Relaxed structures: Zr5Mo

Biaxial strain was applied to Zr5Mo in the (001) plane. Positive strain is tensile. Indices refer to the conventional cell of the ordered crystal (C2/m). On the cubic axes of the simpler crystal in which Zr and Mo aren't told apart, (001) is of the type {310}. The atoms and the rest of the lattice relaxed, so that the only stress is the imposed one.

Zr5Mo (C2/m), relaxed in PBEsol:
{"group": "C2/m", "cell": {"a": 10.942, "b": 3.362, "c": 7.224, "beta": 109.75}, "sites": [["Mo", "2c", 0, 0, 0.5], ["Zr", "2a", 0, 0, 0], ["Zr", "4i", 0.1481, 0.5, 0.3541], ["Zr", "4i", 0.1645, 0.5, 0.8094]]}

Zr5Mo (C2/m), relaxed in r2SCAN+D3(BJ)-ATM:
{"group": "C2/m", "cell": {"a": 11.055, "b": 3.401, "c": 7.327, "beta": 110.15}, "sites": [["Mo", "2c", 0, 0, 0.5], ["Zr", "2a", 0, 0, 0], ["Zr", "4i", 0.1457, 0.5, 0.3571], ["Zr", "4i", 0.1654, 0.5, 0.809]]}

Zr5Mo (C2/m), relaxed in HSE06:
{"group": "C2/m", "cell": {"a": 11.12, "b": 3.398, "c": 7.456, "beta": 110.86}, "sites": [["Mo", "2c", 0, 0, 0.5], ["Zr", "2a", 0, 0, 0], ["Zr", "4i", 0.1421, 0.5, 0.3614], ["Zr", "4i", 0.1658, 0.5, 0.8061]]}

Zr5Mo (C2/m), -1.2% biaxial strain in the (001) plane, relaxed in r2SCAN:
{"group": "C2/m", "cell": {"a": 10.966, "b": 3.372, "c": 7.433, "beta": 109.8}, "sites": [["Mo", "2c", 0, 0, 0.5], ["Zr", "2a", 0, 0, 0], ["Zr", "4i", 0.1452, 0.5, 0.3572], ["Zr", "4i", 0.1662, 0.5, 0.8085]]}

Zr5Mo (C2/m), -1.2% biaxial strain in the (001) plane, relaxed in PBEsol:
{"group": "C2/m", "cell": {"a": 10.811, "b": 3.321, "c": 7.295, "beta": 109.36}, "sites": [["Mo", "2c", 0, 0, 0.5], ["Zr", "2a", 0, 0, 0], ["Zr", "4i", 0.148, 0.5, 0.354], ["Zr", "4i", 0.1657, 0.5, 0.8097]]}

Zr5Mo (C2/m), -1.2% biaxial strain in the (001) plane, relaxed in r2SCAN+D3(BJ)-ATM:
{"group": "C2/m", "cell": {"a": 10.92, "b": 3.36, "c": 7.395, "beta": 109.75}, "sites": [["Mo", "2c", 0, 0, 0.5], ["Zr", "2a", 0, 0, 0], ["Zr", "4i", 0.1456, 0.5, 0.3568], ["Zr", "4i", 0.1664, 0.5, 0.8093]]}

Zr5Mo (C2/m), -1.2% biaxial strain in the (001) plane, relaxed in HSE06:
{"group": "C2/m", "cell": {"a": 10.989, "b": 3.356, "c": 7.52, "beta": 110.58}, "sites": [["Mo", "2c", 0, 0, 0.5], ["Zr", "2a", 0, 0, 0], ["Zr", "4i", 0.1421, 0.5, 0.3608], ["Zr", "4i", 0.1668, 0.5, 0.8063]]}

Zr5Mo (C2/m), +1.2% biaxial strain in the (001) plane, relaxed in r2SCAN:
{"group": "C2/m", "cell": {"a": 11.232, "b": 3.454, "c": 7.299, "beta": 110.49}, "sites": [["Mo", "2c", 0, 0, 0.5], ["Zr", "2a", 0, 0, 0], ["Zr", "4i", 0.1455, 0.5, 0.3578], ["Zr", "4i", 0.164, 0.5, 0.8081]]}

Zr5Mo (C2/m), +1.2% biaxial strain in the (001) plane, relaxed in PBEsol:
{"group": "C2/m", "cell": {"a": 11.073, "b": 3.402, "c": 7.157, "beta": 110.17}, "sites": [["Mo", "2c", 0, 0, 0.5], ["Zr", "2a", 0, 0, 0], ["Zr", "4i", 0.1482, 0.5, 0.3543], ["Zr", "4i", 0.1636, 0.5, 0.8094]]}

Zr5Mo (C2/m), +1.2% biaxial strain in the (001) plane, relaxed in r2SCAN+D3(BJ)-ATM:
{"group": "C2/m", "cell": {"a": 11.185, "b": 3.441, "c": 7.261, "beta": 110.46}, "sites": [["Mo", "2c", 0, 0, 0.5], ["Zr", "2a", 0, 0, 0], ["Zr", "4i", 0.1458, 0.5, 0.3574], ["Zr", "4i", 0.1644, 0.5, 0.809]]}

Zr5Mo (C2/m), +1.2% biaxial strain in the (001) plane, relaxed in HSE06:
{"group": "C2/m", "cell": {"a": 11.255, "b": 3.437, "c": 7.396, "beta": 111.15}, "sites": [["Mo", "2c", 0, 0, 0.5], ["Zr", "2a", 0, 0, 0], ["Zr", "4i", 0.1424, 0.5, 0.3619], ["Zr", "4i", 0.1646, 0.5, 0.8058]]}

Zr5Mo (C2/m), +2.4% biaxial strain in the (001) plane, relaxed in r2SCAN:
{"group": "C2/m", "cell": {"a": 11.365, "b": 3.495, "c": 7.23, "beta": 110.83}, "sites": [["Mo", "2c", 0, 0, 0.5], ["Zr", "2a", 0, 0, 0], ["Zr", "4i", 0.1458, 0.5, 0.358], ["Zr", "4i", 0.1628, 0.5, 0.808]]}

Zr5Mo (C2/m), +2.4% biaxial strain in the (001) plane, relaxed in PBEsol:
{"group": "C2/m", "cell": {"a": 11.205, "b": 3.443, "c": 7.081, "beta": 110.6}, "sites": [["Mo", "2c", 0, 0, 0.5], ["Zr", "2a", 0, 0, 0], ["Zr", "4i", 0.1486, 0.5, 0.3544], ["Zr", "4i", 0.1624, 0.5, 0.8093]]}

Zr5Mo (C2/m), +2.4% biaxial strain in the (001) plane, relaxed in r2SCAN+D3(BJ)-ATM:
{"group": "C2/m", "cell": {"a": 11.318, "b": 3.482, "c": 7.193, "beta": 110.81}, "sites": [["Mo", "2c", 0, 0, 0.5], ["Zr", "2a", 0, 0, 0], ["Zr", "4i", 0.1462, 0.5, 0.3576], ["Zr", "4i", 0.1633, 0.5, 0.8088]]}

Zr5Mo (C2/m), +2.4% biaxial strain in the (001) plane, relaxed in HSE06:
{"group": "C2/m", "cell": {"a": 11.388, "b": 3.478, "c": 7.327, "beta": 111.32}, "sites": [["Mo", "2c", 0, 0, 0.5], ["Zr", "2a", 0, 0, 0], ["Zr", "4i", 0.1429, 0.5, 0.3621], ["Zr", "4i", 0.1632, 0.5, 0.8057]]}

Zr5Mo (C2/m), +2.4% biaxial strain in the (001) plane, other dimensions held, relaxed in r2SCAN:
{"group": "C2/m", "cell": {"a": 11.365, "b": 3.495, "c": 7.384, "beta": 110.54}, "sites": [["Mo", "2c", 0, 0, 0.5], ["Zr", "2a", 0, 0, 0], ["Zr", "4i", 0.1446, 0.5, 0.359], ["Zr", "4i", 0.1628, 0.5, 0.8059]]}

Zr5Mo (C2/m), +2.4% biaxial strain in the (001) plane, other dimensions held, relaxed in PBEsol:
{"group": "C2/m", "cell": {"a": 11.205, "b": 3.443, "c": 7.244, "beta": 110.18}, "sites": [["Mo", "2c", 0, 0, 0.5], ["Zr", "2a", 0, 0, 0], ["Zr", "4i", 0.1472, 0.5, 0.3558], ["Zr", "4i", 0.1626, 0.5, 0.8074]]}

Zr5Mo (C2/m), +2.4% biaxial strain in the (001) plane, other dimensions held, relaxed in r2SCAN+D3(BJ)-ATM:
{"group": "C2/m", "cell": {"a": 11.318, "b": 3.482, "c": 7.347, "beta": 110.54}, "sites": [["Mo", "2c", 0, 0, 0.5], ["Zr", "2a", 0, 0, 0], ["Zr", "4i", 0.1449, 0.5, 0.3587], ["Zr", "4i", 0.1634, 0.5, 0.8069]]}

Zr5Mo (C2/m), +2.4% biaxial strain in the (001) plane, other dimensions held, relaxed in HSE06:
{"group": "C2/m", "cell": {"a": 11.389, "b": 3.478, "c": 7.479, "beta": 111.31}, "sites": [["Mo", "2c", 0, 0, 0.5], ["Zr", "2a", 0, 0, 0], ["Zr", "4i", 0.1417, 0.5, 0.3629], ["Zr", "4i", 0.1632, 0.5, 0.8034]]}
